Relaxed structures: AgAlTe2

In AgAlTe2, one Ag atom in 8 was replaced by Ni, In or Bi. All runs used one cell of 32 atoms, in which the atoms and the lattice relaxed.

AgAlTe2 (I-42d), relaxed in SOGGA (VASP):
{"group": "I-42d", "cell": {"a": 6.263, "c": 12.055}, "sites": [["Ag", "4a", 0, 0, 0], ["Al", "4b", 0, 0, 0.5], ["Te", "8d", 0.2356, 0.75, 0.625]]}

Ni substituting for Ag in AgAlTe2 (I-42d), 1 in 8, spin-polarized, relaxed in r2SCAN (our DFT code):
{"group": "I-4", "cell": {"a": 8.972, "c": 24.033}, "sites": [["Ag", "2a", 0, 0, 0], ["Ag", "2b", 0, 0, 0.5], ["Ag", "2c", 0, 0.5, 0.25], ["Ag", "8g", 0.2411, 0.7479, 0.6268], ["Al", "4e", 0, 0, 0.2491], ["Al", "4f", 0, 0.5, 0.0026], ["Al", "8g", 0.2463, 0.7467, 0.8734], ["Ni", "2d", 0, 0.5, 0.75], ["Te", "8g", 0.0091, 0.2393, 0.1866], ["Te", "8g", 0.0101, 0.7372, 0.9383], ["Te", "8g", 0.0112, 0.7425, 0.4352], ["Te", "8g", 0.0121, 0.2527, 0.6937]]}

Ni substituting for Ag in AgAlTe2 (I-42d), 1 in 8, spin-polarized, relaxed in PBEsol (our DFT code):
{"group": "I-4", "cell": {"a": 8.845, "c": 24.008}, "sites": [["Ag", "2a", 0, 0, 0], ["Ag", "2b", 0, 0, 0.5], ["Ag", "2c", 0, 0.5, 0.25], ["Ag", "8g", 0.2407, 0.7473, 0.6268], ["Al", "4e", 0, 0, 0.2495], ["Al", "4f", 0, 0.5, 0.003], ["Al", "8g", 0.2457, 0.2542, 0.6271], ["Ni", "2d", 0, 0.5, 0.75], ["Te", "8g", 0.0059, 0.2421, 0.1867], ["Te", "8g", 0.0073, 0.7398, 0.9384], ["Te", "8g", 0.0082, 0.2583, 0.6944], ["Te", "8g", 0.0082, 0.7461, 0.4348]]}

Ni substituting for Ag in AgAlTe2 (I-42d), 1 in 8, spin-polarized, relaxed in SOGGA (VASP):
{"group": "I-4", "cell": {"a": 8.811, "c": 23.932}, "sites": [["Ag", "2a", 0, 0, 0], ["Ag", "2b", 0, 0, 0.5], ["Ag", "2c", 0, 0.5, 0.25], ["Ag", "8g", 0.2401, 0.7471, 0.6268], ["Al", "4e", 0, 0, 0.2495], ["Al", "4f", 0, 0.5, 0.0032], ["Al", "8g", 0.2457, 0.2543, 0.6271], ["Ni", "2d", 0, 0.5, 0.75], ["Te", "8g", 0.0049, 0.2428, 0.1866], ["Te", "8g", 0.0067, 0.7403, 0.9385], ["Te", "8g", 0.0076, 0.747, 0.4347], ["Te", "8g", 0.0078, 0.2589, 0.6944]]}

Ni substituting for Ag in AgAlTe2 (I-42d), 1 in 8, spin-polarized, relaxed in HSE06 (our DFT code):
{"group": "I-4", "cell": {"a": 8.988, "c": 24.077}, "sites": [["Ag", "2a", 0, 0, 0], ["Ag", "2b", 0, 0, 0.5], ["Ag", "2c", 0, 0.5, 0.25], ["Ag", "8g", 0.2426, 0.7484, 0.6265], ["Al", "4e", 0, 0, 0.2492], ["Al", "4f", 0, 0.5, 0.002], ["Al", "8g", 0.2472, 0.7473, 0.8738], ["Ni", "2d", 0, 0.5, 0.75], ["Te", "8g", 0.0103, 0.2385, 0.1868], ["Te", "8g", 0.0111, 0.7368, 0.9381], ["Te", "8g", 0.0119, 0.7409, 0.4357], ["Te", "8g", 0.0131, 0.249, 0.6926]]}

In substituting for Ag in AgAlTe2 (I-42d), 1 in 8, relaxed in r2SCAN (our DFT code):
{"group": "I-4", "cell": {"a": 9.177, "c": 24.024}, "sites": [["Ag", "2a", 0, 0, 0], ["Ag", "2b", 0, 0, 0.5], ["Ag", "2c", 0, 0.5, 0.25], ["Ag", "8g", 0.2392, 0.7485, 0.123], ["Al", "4e", 0, 0, 0.2523], ["Al", "4f", 0, 0.5, 0.5037], ["Al", "8g", 0.2434, 0.2554, 0.1228], ["In", "2d", 0, 0.5, 0.75], ["Te", "8g", 0.0102, 0.7337, 0.4406], ["Te", "8g", 0.0121, 0.2174, 0.6777], ["Te", "8g", 0.0128, 0.2377, 0.1891], ["Te", "8g", 0.0129, 0.7414, 0.9362]]}

In substituting for Ag in AgAlTe2 (I-42d), 1 in 8, relaxed in PBEsol (our DFT code):
{"group": "I-4", "cell": {"a": 9.016, "c": 24.185}, "sites": [["Ag", "2a", 0, 0, 0], ["Ag", "2b", 0, 0, 0.5], ["Ag", "2c", 0, 0.5, 0.25], ["Ag", "8g", 0.2394, 0.7494, 0.1232], ["Al", "4e", 0, 0, 0.2518], ["Al", "4f", 0, 0.5, 0.5037], ["Al", "8g", 0.2427, 0.2562, 0.1225], ["In", "2d", 0, 0.5, 0.75], ["Te", "8g", 0.0057, 0.7373, 0.4406], ["Te", "8g", 0.009, 0.2199, 0.6777], ["Te", "8g", 0.0094, 0.2415, 0.1889], ["Te", "8g", 0.0099, 0.745, 0.9364]]}

In substituting for Ag in AgAlTe2 (I-42d), 1 in 8, relaxed in SOGGA (VASP):
{"group": "I-4", "cell": {"a": 8.981, "c": 24.105}, "sites": [["Ag", "2a", 0, 0, 0], ["Ag", "2b", 0, 0, 0.5], ["Ag", "2c", 0, 0.5, 0.25], ["Ag", "8g", 0.2385, 0.7493, 0.123], ["Al", "4e", 0, 0, 0.2519], ["Al", "4f", 0, 0.5, 0.5039], ["Al", "8g", 0.2425, 0.2564, 0.1225], ["In", "2d", 0, 0.5, 0.75], ["Te", "8g", 0.005, 0.7379, 0.4407], ["Te", "8g", 0.0079, 0.2203, 0.6774], ["Te", "8g", 0.009, 0.2421, 0.1891], ["Te", "8g", 0.0093, 0.7458, 0.9364]]}

In substituting for Ag in AgAlTe2 (I-42d), 1 in 8, relaxed in HSE06 (our DFT code):
{"group": "I-4", "cell": {"a": 9.185, "c": 24.073}, "sites": [["Ag", "2a", 0, 0, 0], ["Ag", "2b", 0, 0, 0.5], ["Ag", "2c", 0, 0.5, 0.25], ["Ag", "8g", 0.2399, 0.7489, 0.1231], ["Al", "4e", 0, 0, 0.2522], ["Al", "4f", 0, 0.5, 0.5035], ["Al", "8g", 0.2433, 0.2553, 0.1228], ["In", "2d", 0, 0.5, 0.75], ["Te", "8g", 0.0111, 0.7329, 0.4405], ["Te", "8g", 0.0133, 0.2163, 0.6777], ["Te", "8g", 0.0136, 0.2368, 0.189], ["Te", "8g", 0.0139, 0.7402, 0.9363]]}

Bi substituting for Ag in AgAlTe2 (I-42d), 1 in 8, relaxed in r2SCAN (our DFT code):
32
Lattice="6.426 -6.432 -0.0583 -6.4888 -6.4951 0.0004 0.0867 6.4087 -12.0316" pbc="T T T"
Ag 0.235 -0.079 -12.02
Te -1.842 -5.19 -10.851
Te 1.875 -1.784 -10.558
Te -1.601 1.585 -10.603
Te -4.542 -1.692 -10.465
Al 3.208 -0.08 -9.104
Al -3.182 0.141 -9.084
Ag -0.012 3.308 -9.046
Bi -0.807 -3.437 -8.652
Te 1.567 -4.92 -7.552
Te 1.557 1.415 -7.64
Te 4.89 -1.402 -7.545
Te -2.07 -1.054 -7.049
Ag -2.565 -4.132 -6.643
Ag 3.301 -3.187 -6.068
Al 0.036 -6.499 -5.968
Al -0.01 0.139 -5.964
Te 1.52 -8.21 -4.648
Te 1.445 -1.611 -4.605
Te 4.983 -4.735 -4.443
Te -1.421 -5.019 -4.336
Ag 3.089 -6.459 -3.138
Al 0.001 -3.205 -3.065
Al -0.024 -9.572 -3.031
Ag -3.405 -6.56 -2.949
Te -1.575 -1.711 -1.591
Te -1.617 -8.151 -1.469
Te -4.821 -4.633 -1.502
Te 1.615 -4.638 -1.549
Al -3.246 -9.667 -0.082
Ag -6.249 -6.613 -0.144
Al -3.141 -3.178 -0.053

Bi substituting for Ag in AgAlTe2 (I-42d), 1 in 8, relaxed in PBEsol (our DFT code):
32
Lattice="6.3298 -6.292 -0.1003 -6.3818 -6.344 0.0186 0.1366 6.2419 -12.0638" pbc="T T T"
Ag 0.316 -0.137 -12.03
Te -1.71 -5.154 -10.93
Te 1.888 -1.81 -10.554
Te -1.451 1.513 -10.631
Te -4.42 -1.699 -10.475
Al 3.211 -0.049 -9.116
Al -3.067 0.134 -9.095
Ag 0.023 3.249 -9.084
Bi -0.796 -3.316 -8.753
Te 1.518 1.397 -7.657
Te 1.578 -4.75 -7.637
Te 4.857 -1.424 -7.588
Te -2.106 -1.082 -6.993
Ag -2.443 -4.149 -6.752
Ag 3.254 -3.114 -6.121
Al 0.074 -6.324 -6.017
Al -0.02 0.115 -5.963
Te 1.562 -8.044 -4.703
Te 1.489 -1.584 -4.615
Te 4.864 -4.637 -4.485
Te -1.433 -4.906 -4.381
Ag 3.051 -6.322 -3.172
Al -0.02 -9.331 -3.064
Al 0.013 -3.14 -3.079
Ag -3.332 -6.386 -2.954
Te 1.589 -4.608 -1.565
Te -1.526 -1.623 -1.592
Te -1.578 -7.912 -1.473
Te -4.73 -4.54 -1.495
Al -3.172 -9.466 -0.095
Ag -6.098 -6.471 -0.121
Al -3.063 -3.092 -0.031

Bi substituting for Ag in AgAlTe2 (I-42d), 1 in 8, relaxed in SOGGA (VASP):
32
Lattice="6.2771 -6.2265 -0.1359 -6.3591 -6.3084 0.0196 0.1857 6.1594 -12.0128" pbc="T T T"
Ag 0.387 -0.193 -11.982
Te -1.633 -5.225 -10.948
Te -1.371 1.45 -10.592
Te 1.92 -1.848 -10.484
Te -4.308 -1.781 -10.393
Al 3.225 -0.027 -9.088
Ag 0.027 3.23 -9.059
Al -3.014 0.12 -9.048
Bi -0.87 -3.269 -8.82
Te 1.518 -4.686 -7.694
Te 4.836 -1.424 -7.564
Te 1.51 1.389 -7.629
Te -2.111 -1.09 -6.922
Ag -2.415 -4.141 -6.766
Ag 3.206 -3.122 -6.157
Al 0.07 -6.261 -6.028
Al -0.013 0.103 -5.932
Te 1.555 -7.991 -4.721
Te 1.502 -1.593 -4.606
Te 4.817 -4.59 -4.493
Te -1.453 -4.88 -4.38
Ag 3.017 -6.27 -3.193
Al -0.051 -9.239 -3.082
Al 0.003 -3.126 -3.083
Ag -3.348 -6.343 -2.945
Te 1.576 -4.588 -1.57
Te -1.499 -1.596 -1.579
Te -1.581 -7.829 -1.472
Te -4.704 -4.501 -1.476
Al -3.136 -9.43 -0.115
Ag -5.977 -6.495 -0.135
Al -3.031 -3.063 -0.016

Bi substituting for Ag in AgAlTe2 (I-42d), 1 in 8, relaxed in HSE06 (our DFT code):
32
Lattice="6.4343 -6.4481 -0.0486 -6.4858 -6.5 0.0039 0.0753 6.4314 -12.0501" pbc="T T T"
Ag 0.21 -0.06 -12.028
Te -1.863 -5.159 -10.833
Te 1.869 -1.769 -10.569
Te -1.632 1.61 -10.613
Te -4.551 -1.668 -10.493
Al 3.204 -0.079 -9.111
Al -3.187 0.142 -9.102
Ag -0.003 3.317 -9.054
Bi -0.787 -3.465 -8.633
Te 1.572 -4.953 -7.553
Te 4.889 -1.392 -7.556
Te 1.556 1.407 -7.649
Te -2.063 -1.052 -7.077
Ag -2.586 -4.115 -6.617
Ag 3.294 -3.182 -6.071
Al 0.04 -6.511 -5.972
Al -0.011 0.132 -5.977
Te 1.518 -8.212 -4.644
Te 1.435 -1.607 -4.6
Te 5.001 -4.745 -4.461
Te -1.392 -5.02 -4.34
Ag 3.118 -6.468 -3.132
Al 0.01 -3.206 -3.055
Al -0.011 -9.593 -3.035
Ag -3.379 -6.556 -2.954
Te -1.577 -1.726 -1.583
Te -1.608 -8.181 -1.472
Te -4.821 -4.629 -1.509
Te 1.623 -4.637 -1.544
Al -3.244 -9.672 -0.075
Ag -6.275 -6.587 -0.128
Al -3.154 -3.18 -0.05
